Relaxed structures: Cu2ZnGeSe4

Hydrostatic pressure was applied to Cu2ZnGeSe4. The atoms and the lattice relaxed at each pressure.

Cu2ZnGeSe4 (I-42m), at 2 GPa, relaxed in PBE (VASP):
{"group": "I-42m", "cell": {"a": 5.6, "c": 11.195}, "sites": [["Cu", "4d", 0, 0.5, 0.25], ["Ge", "2b", 0, 0, 0.5], ["Se", "8i", 0.246, 0.246, 0.6301], ["Zn", "2a", 0, 0, 0]]}

Cu2ZnGeSe4 (I-42m), at 4 GPa, relaxed in PBE (VASP):
{"group": "I-42m", "cell": {"a": 5.549, "c": 11.095}, "sites": [["Cu", "4d", 0, 0.5, 0.25], ["Ge", "2b", 0, 0, 0.5], ["Se", "8i", 0.2464, 0.2464, 0.6302], ["Zn", "2a", 0, 0, 0]]}

Cu2ZnGeSe4 (I-42m), at 6 GPa, relaxed in PBE (VASP):
{"group": "I-42m", "cell": {"a": 5.504, "c": 11.006}, "sites": [["Cu", "4d", 0, 0.5, 0.25], ["Ge", "2b", 0, 0, 0.5], ["Se", "8i", 0.2467, 0.2467, 0.6302], ["Zn", "2a", 0, 0, 0]]}
